Relaxed structures: Ga3Al3As5Sb

One point defect at a time was put into Ga3Al3As5Sb: Sb-on-Al antisite (site 2 of 3); As vacancy (site 2 of 5); H interstitial. The perfect cell has 24 atoms. Its lattice was held, and the atoms relaxed.

Ga3Al3As5Sb (P1), relaxed in r2SCAN (VASP):
24
Lattice="-2.3503 -4.073 6.6447 -2.3503 4.073 6.6447 -8.2244 2.0365 -6.6441" pbc="T T T"
Al -8.221 2.038 -6.628
As -8.991 2.036 -1.908
Ga -6.684 2.034 -1.107
Al -10.572 2.038 0.016
As -6.305 -0.001 0.251
Al -3.97 0.002 0.966
As -10.139 0.001 1.378
As -10.139 4.074 1.378
Al -7.811 0.001 2.224
Al -7.811 4.074 2.224
Sb -3.519 -2.035 2.496
Sb -3.519 2.038 2.496
Ga -11.629 -0.001 3.357
Ga -11.629 4.072 3.357
As -7.473 -2.036 3.611
As -7.473 2.037 3.611
Ga -5.166 -2.038 4.5
Ga -5.166 2.035 4.5
As -11.341 2.036 4.737
Ga -9.035 2.034 5.538
As -4.69 -0.001 5.814
As -4.69 4.072 5.814
As -8.655 -0.001 6.896
Al -6.32 0.002 7.611

Ga3Al3As5Sb (P1), relaxed in PBE (GPAW):
24
Lattice="-2.3801 -4.1278 6.7275 -2.3801 4.1278 6.7275 -8.3259 2.0639 -6.7259" pbc="T T T"
Al -8.323 2.064 -6.707
As -9.112 2.063 -1.926
Ga -6.767 2.064 -1.115
As -2.366 0 -0.833
Al -10.704 2.064 0.02
As -6.376 0 0.266
Al -4.014 0.001 0.987
As -10.261 0 1.39
As -10.261 4.128 1.39
Al -7.909 0 2.25
Al -7.909 4.128 2.25
Sb -3.565 2.065 2.517
Ga -11.781 -0.001 3.396
Ga -11.781 4.127 3.396
As -7.57 -2.064 3.647
As -7.57 2.064 3.647
Ga -5.225 -2.064 4.55
Ga -5.225 2.064 4.55
As -11.493 2.063 4.801
Ga -9.147 2.064 5.612
As -4.747 0 5.894
As -8.756 0 6.994
Al -6.394 0.001 7.715
Sb -5.945 2.065 9.245

A neutral Sb-on-Al antisite (site 2 of 3) in Ga3Al3As5Sb (P1), 24-atom cell, spin-polarized, relaxed in r2SCAN (VASP):
24
Lattice="-2.3503 -4.073 6.6447 -2.3503 4.073 6.6447 -8.2244 2.0365 -6.6441" pbc="T T T"
Ga -9.27 0.009 -3.26
As -9.039 2.043 -1.873
Ga -6.776 2.023 -0.981
Al -10.576 2.036 0.075
As -6.601 -0.011 0.398
Sb -3.904 -0.021 0.472
As -10.198 -0.005 1.437
As -10.127 4.083 1.414
Al -7.823 4.08 2.312
Al -7.946 0.002 2.413
Sb -3.537 1.959 2.447
Sb -3.515 -1.984 2.478
Ga -11.68 -0.011 3.386
As -7.473 2.062 3.72
As -7.534 -2.054 3.75
Ga -5.183 -1.95 4.488
Ga -5.15 1.961 4.478
As -11.279 2.026 4.729
As -4.091 4.085 5.106
Ga -9.047 2.048 5.613
As -4.696 0.008 5.883
Al -12.814 2.043 6.664
As -8.687 0.008 6.975
Al -6.352 -0.002 7.655

A neutral Sb-on-Al antisite (site 2 of 3) in Ga3Al3As5Sb (P1), 24-atom cell, spin-polarized, relaxed in PBE (GPAW):
24
Lattice="-2.3801 -4.1278 6.7275 -2.3801 4.1278 6.7275 -8.3259 2.0639 -6.7259" pbc="T T T"
Ga -9.398 0.005 -3.297
As -9.158 2.068 -1.892
Ga -6.853 2.055 -1.003
Al -10.706 2.068 0.073
As -6.606 -0.014 0.383
Sb -3.897 -0.014 0.522
As -10.31 -0.001 1.436
As -10.262 4.137 1.427
Al -7.927 4.136 2.32
Al -8.023 -0.001 2.404
Sb -3.578 -2.014 2.537
Sb -3.585 1.997 2.507
Ga -11.817 -0.008 3.428
As -7.583 2.082 3.729
As -7.645 -2.077 3.763
Ga -5.282 -1.966 4.567
Ga -5.243 1.974 4.552
As -11.437 2.055 4.802
As -4.142 4.14 5.132
Ga -9.156 2.065 5.675
As -4.765 0.007 5.991
Al -12.987 2.067 6.753
As -8.786 0.005 7.065
Al -6.436 0.001 7.789

A neutral As vacancy (site 2 of 5) in Ga3Al3As5Sb (P1), 24-atom cell, relaxed in r2SCAN (VASP):
23
Lattice="-2.3503 -4.073 6.6447 -2.3503 4.073 6.6447 -8.2244 2.0365 -6.6441" pbc="T T T"
Ga -9.346 0.036 -3.239
As -8.753 2.039 -1.91
Ga -6.214 2.056 -1.273
As -2.403 -0.013 -0.79
Al -10.519 2.035 -0.078
As -6.223 0.001 0.207
Al -3.941 -0.101 1.08
As -10.163 0 1.341
As -10.21 4.068 1.362
Al -7.834 0.266 1.993
Al -7.852 3.897 2.066
Sb -3.5 2.031 2.496
Sb -3.713 -2.038 2.769
Ga -11.61 -0.032 3.374
As -7.447 2.036 3.641
Ga -5.11 2.021 4.537
Ga -5.709 -2.062 4.627
As -11.346 2.031 4.721
Ga -9.063 2.029 5.56
As -4.724 -0.033 5.822
Al -2.374 4.068 6.617
As -8.583 0.009 6.894
Al -6.259 0.095 7.711

A neutral As vacancy (site 2 of 5) in Ga3Al3As5Sb (P1), 24-atom cell, relaxed in PBE (GPAW):
23
Lattice="-2.3801 -4.1278 6.7275 -2.3801 4.1278 6.7275 -8.3259 2.0639 -6.7259" pbc="T T T"
Ga -9.473 0.043 -3.276
As -8.873 2.068 -1.918
Ga -6.298 2.084 -1.302
As -2.425 -0.003 -0.795
Al -10.65 2.062 -0.071
As -6.292 0.005 0.219
Al -3.98 -0.108 1.099
As -10.286 0.001 1.358
As -10.336 4.124 1.378
Al -7.93 0.283 2.015
Al -7.955 3.903 2.067
Sb -3.55 2.061 2.507
Sb -3.762 -2.062 2.802
Ga -11.772 -0.038 3.415
As -7.536 2.062 3.692
Ga -5.15 2.052 4.594
Ga -5.791 -2.084 4.675
As -11.503 2.058 4.782
Ga -9.187 2.056 5.642
As -4.775 -0.038 5.897
Al -2.4 4.125 6.703
As -8.677 0.005 6.988
Al -6.324 0.107 7.812

A neutral H interstitial in Ga3Al3As5Sb (P1), 24-atom cell, relaxed in r2SCAN (VASP):
25
Lattice="-2.3503 -4.073 6.6447 -2.3503 4.073 6.6447 -8.2244 2.0365 -6.6441" pbc="T T T"
Ga -9.285 -0.024 -3.231
As -9.025 2.002 -1.839
Ga -6.704 2.028 -1.062
Al -10.562 6.042 0.043
Al -10.498 1.933 0.154
As -6.312 -0.009 0.282
Al -3.985 -0.029 0.962
As -10.164 4.031 1.425
As -10.081 -0.112 1.457
Al -7.767 -0.054 2.275
Sb -3.395 2.088 2.329
Al -7.85 4.08 2.255
Sb -3.552 -1.965 2.625
Ga -11.589 -0.035 3.419
As -7.534 2.032 3.599
As -7.466 -2.07 3.683
Ga -5.179 2.217 4.188
Ga -5.195 -2.18 4.626
H -4.638 0.741 4.836
As -11.354 2.01 4.77
Ga -9.05 2.041 5.571
As -4.678 3.925 5.839
As -4.649 -0.329 6.136
As -8.708 0.009 6.924
Al -6.417 0.139 7.683

A neutral H interstitial in Ga3Al3As5Sb (P1), 24-atom cell, relaxed in PBE (GPAW):
25
Lattice="-2.3801 -4.1278 6.7275 -2.3801 4.1278 6.7275 -8.3259 2.0639 -6.7259" pbc="T T T"
As -9.136 2.012 -1.865
Ga -6.777 2.044 -1.081
Al -10.688 6.131 0.046
Al -10.602 1.951 0.144
As -6.393 -0.011 0.296
Al -4.053 -0.03 1.01
As -10.283 4.081 1.417
As -10.219 -0.112 1.472
Al -7.873 -0.058 2.29
Al -7.943 4.134 2.255
Sb -3.461 2.085 2.42
Sb -3.57 -2.032 2.609
Ga -11.766 4.092 3.445
Ga -11.73 -0.039 3.482
As -7.657 2.062 3.623
As -7.567 -2.102 3.696
Ga -5.293 2.344 4.259
Ga -5.249 -2.201 4.616
As -11.505 2.039 4.841
H -4.707 0.794 5.005
Ga -9.16 2.063 5.655
As -4.745 4.038 5.955
As -4.68 -0.336 6.172
As -8.798 -0.007 7.01
Al -6.478 0.08 7.78
